Relaxed structures: MgAu4CuAl2

Films of MgAu4CuAl2 with (10-10) faces were cut to different thicknesses. Each has the bulk's composition, and bare surfaces. Indices refer to the conventional cell of the ordered crystal (R-3m). On the cubic axes of the simpler crystal in which Mg and Cu aren't told apart, (10-10) is of the type {211}. The in-plane lattice was held at the bulk's, and all atoms relaxed.

MgAu4CuAl2 (R-3m), relaxed in PBEsol:
{"group": "R-3m", "cell": {"a": 4.454, "c": 21.867}, "sites": [["Al", "6c", 0, 0, 0.2481], ["Au", "6c", 0, 0, 0.1264], ["Au", "6c", 0, 0, 0.3779], ["Cu", "3b", 0, 0, 0.5], ["Mg", "3a", 0, 0, 0]]}

MgAu4CuAl2 (R-3m), relaxed in r2SCAN+D3(BJ)-ATM:
{"group": "R-3m", "cell": {"a": 4.459, "c": 21.88}, "sites": [["Al", "6c", 0, 0, 0.2482], ["Au", "6c", 0, 0, 0.1262], ["Au", "6c", 0, 0, 0.3775], ["Cu", "3b", 0, 0, 0.5], ["Mg", "3a", 0, 0, 0]]}

The (10-10) surface of MgAu4CuAl2 (R-3m), 3.9 Å film, relaxed in r2SCAN:
24
Lattice="4.4736 0 0 0 21.9578 0 0 0 15.5717" pbc="T T F"
Au 2.237 4.465 6.217
Mg 2.237 7.211 6.232
Au 2.237 9.903 6.286
Au 2.237 15.546 6.435
Al 2.237 12.903 6.687
Au 2.237 21.037 6.872
Al 2.237 2.013 7.028
Cu 2.237 18.246 7.008
Au 0 0.837 7.302
Au 0 11.854 7.269
Al 0 19.912 7.505
Cu 0 3.66 7.786
Mg 0 14.639 7.786
Al 0 9.365 8.066
Au 0 6.482 8.27
Au 0 17.423 8.303
Al 2.237 5.306 8.544
Cu 2.237 11.031 8.564
Au 2.237 8.24 8.699
Al 2.237 16.374 8.884
Au 2.237 13.731 9.137
Mg 2.237 0.108 9.34
Au 2.237 19.374 9.286
Au 2.237 2.854 9.355

The (10-10) surface of MgAu4CuAl2 (R-3m), 3.9 Å film, relaxed in PBEsol:
24
Lattice="4.4537 0 0 0 21.8687 0 0 0 15.5717" pbc="T T F"
Mg 2.227 7.206 6.238
Au 2.227 4.441 6.304
Au 2.227 9.936 6.378
Au 2.227 15.484 6.453
Al 2.227 12.831 6.675
Al 2.227 1.96 6.948
Cu 2.227 18.134 6.916
Au 2.227 20.964 6.857
Au 0 11.79 7.312
Au 0 0.826 7.41
Al 0 19.886 7.629
Cu 0 3.645 7.786
Mg 0 14.579 7.786
Al 0 9.272 7.943
Au 0 6.464 8.162
Au 0 17.369 8.26
Al 2.227 5.329 8.624
Au 2.227 8.194 8.715
Cu 2.227 11.025 8.656
Al 2.227 16.327 8.897
Au 2.227 13.674 9.118
Au 2.227 19.222 9.193
Mg 2.227 0.083 9.333
Au 2.227 2.849 9.268

The (10-10) surface of MgAu4CuAl2 (R-3m), 5.1 Å film, relaxed in r2SCAN:
32
Lattice="4.4736 0 0 0 21.9578 0 0 0 16.8575" pbc="T T F"
Mg 2.237 7.46 6.49
Au 0 17.506 6.788
Au 2.237 4.667 6.908
Au 2.237 15.865 6.867
Au 2.237 21.137 6.905
Au 2.237 10.124 6.978
Au 0 11.849 7.049
Au 0 0.831 7.112
Al 2.237 2.088 7.162
Cu 0 3.441 7.282
Al 2.237 12.902 7.269
Mg 0 14.639 7.3
Au 0 6.386 7.421
Al 0 20.032 7.409
Al 0 9.043 7.539
Cu 2.237 18.574 7.485
Al 2.237 5.595 9.318
Au 2.237 8.253 9.437
Al 2.237 16.564 9.449
Cu 0 18.023 9.373
Mg 2.237 -0.001 9.558
Al 0 1.737 9.588
Cu 2.237 11.198 9.575
Al 0 12.55 9.695
Au 2.237 13.807 9.746
Au 2.237 2.789 9.808
Au 0 4.515 9.88
Au 0 9.971 9.95
Au 0 15.459 9.953
Au 0 20.731 9.99
Au 2.237 19.09 10.07
Mg 0 7.178 10.367

The (10-10) surface of MgAu4CuAl2 (R-3m), 5.1 Å film, relaxed in PBEsol:
32
Lattice="4.4537 0 0 0 21.8687 0 0 0 16.8575" pbc="T T F"
Mg 2.227 7.4 6.461
Au 2.227 4.636 6.915
Au 2.227 15.753 6.858
Au 0 17.368 6.862
Au 2.227 21.025 6.886
Au 2.227 10.064 6.975
Al 2.227 2.066 7.125
Au 0 11.76 7.105
Au 0 0.801 7.15
Al 2.227 12.855 7.214
Cu 0 3.41 7.359
Mg 0 14.554 7.383
Cu 2.227 18.47 7.436
Au 0 6.317 7.466
Al 0 19.911 7.452
Al 0 8.97 7.556
Al 2.227 5.609 9.301
Au 2.227 8.262 9.392
Al 2.227 16.537 9.405
Cu 0 17.978 9.421
Mg 2.227 0.026 9.475
Cu 2.227 11.169 9.499
Al 0 1.724 9.643
Al 0 12.514 9.733
Au 2.227 13.778 9.707
Au 2.227 2.819 9.753
Au 0 4.516 9.883
Au 0 9.943 9.943
Au 0 15.423 9.971
Au 2.227 19.079 9.996
Au 0 20.695 10
Mg 0 7.179 10.397

The (10-10) surface of MgAu4CuAl2 (R-3m), 6.4 Å film, relaxed in r2SCAN:
40
Lattice="4.4736 0 0 0 21.9578 0 0 0 18.1434" pbc="T T F"
Mg 2.237 7.122 6.276
Au 2.237 9.963 6.562
Au 2.237 20.803 6.599
Au 0 0.523 6.732
Al 2.237 1.757 6.69
Au 2.237 15.432 6.658
Au 2.237 4.455 6.808
Au 0 11.631 6.772
Al 2.237 12.74 6.82
Cu 2.237 18.117 6.775
Al 0 19.636 6.807
Al 0 8.915 7.151
Cu 0 3.107 7.303
Au 0 6.306 7.726
Mg 0 14.34 7.761
Au 0 17.293 7.95
Au 2.237 8.328 8.86
Au 2.237 2.699 9.046
Al 2.237 16.385 9.029
Mg 2.237 0 9.072
Al 2.237 5.573 9.114
Cu 2.237 10.979 9.072
Au 2.237 19.259 9.097
Au 2.237 13.63 9.283
Au 0 4.664 10.193
Mg 0 7.618 10.382
Au 0 15.652 10.417
Cu 0 18.851 10.841
Al 0 13.043 10.992
Al 0 2.322 11.337
Al 2.237 9.218 11.323
Au 2.237 17.503 11.336
Cu 2.237 3.841 11.369
Au 0 10.327 11.371
Au 0 21.435 11.411
Au 2.237 1.155 11.545
Au 2.237 6.525 11.486
Al 2.237 20.201 11.453
Au 2.237 11.995 11.581
Mg 2.237 14.836 11.867

The (10-10) surface of MgAu4CuAl2 (R-3m), 6.4 Å film, relaxed in PBEsol:
40
Lattice="4.4537 0 0 0 21.8687 0 0 0 18.1434" pbc="T T F"
Mg 2.227 7.104 6.246
Au 2.227 9.931 6.602
Au 2.227 20.761 6.617
Al 2.227 1.787 6.721
Au 2.227 15.381 6.678
Cu 2.227 18.032 6.74
Au 0 0.559 6.844
Au 2.227 4.418 6.815
Al 2.227 12.697 6.842
Al 0 19.62 7.044
Au 0 11.558 7.068
Al 0 8.856 7.277
Cu 0 3.135 7.553
Au 0 6.183 7.651
Mg 0 14.332 7.78
Au 0 17.202 7.947
Au 2.227 8.254 8.84
Al 2.227 16.319 9.047
Au 2.227 19.156 9.031
Mg 2.227 0 9.072
Au 2.227 2.713 9.112
Al 2.227 5.55 9.097
Cu 2.227 10.934 9.072
Au 2.227 13.615 9.304
Au 0 4.666 10.197
Mg 0 7.537 10.364
Au 0 15.686 10.493
Cu 0 18.733 10.59
Al 0 13.012 10.867
Al 0 2.249 11.099
Au 0 10.311 11.076
Al 2.227 9.172 11.301
Au 2.227 17.451 11.329
Au 0 21.31 11.3
Cu 2.227 3.837 11.403
Al 2.227 20.082 11.422
Au 2.227 1.108 11.527
Au 2.227 6.488 11.465
Au 2.227 11.938 11.541
Mg 2.227 14.765 11.898

The (10-10) surface of MgAu4CuAl2 (R-3m), 6.4 Å film, relaxed in r2SCAN+D3(BJ)-ATM:
40
Lattice="4.4601 0 0 0 21.872 0 0 0 18.1434" pbc="T T F"
Mg 2.23 7.1 6.265
Au 2.23 9.926 6.568
Au 2.23 20.737 6.603
Al 2.23 1.766 6.708
Au 2.23 15.378 6.658
Au 0 0.537 6.787
Au 2.23 4.438 6.807
Au 0 11.586 6.842
Al 2.23 12.703 6.83
Cu 2.23 18.048 6.758
Al 0 19.572 6.84
Al 0 8.875 7.176
Cu 0 3.116 7.393
Au 0 6.261 7.71
Mg 0 14.303 7.777
Au 0 17.229 7.96
Au 2.23 8.283 8.85
Al 2.23 16.317 9.032
Mg 2.23 0 9.072
Au 2.23 2.699 9.068
Al 2.23 5.555 9.111
Cu 2.23 10.936 9.072
Au 2.23 19.173 9.076
Au 2.23 13.589 9.294
Au 0 4.643 10.183
Mg 0 7.569 10.366
Au 0 15.611 10.434
Cu 0 18.756 10.75
Al 0 12.997 10.967
Al 0 2.3 11.303
Al 2.23 9.169 11.313
Au 0 10.286 11.301
Au 2.23 17.434 11.336
Cu 2.23 3.824 11.385
Al 2.23 20.106 11.436
Au 0 21.335 11.356
Au 2.23 1.135 11.541
Au 2.23 6.494 11.486
Au 2.23 11.946 11.575
Mg 2.23 14.772 11.878
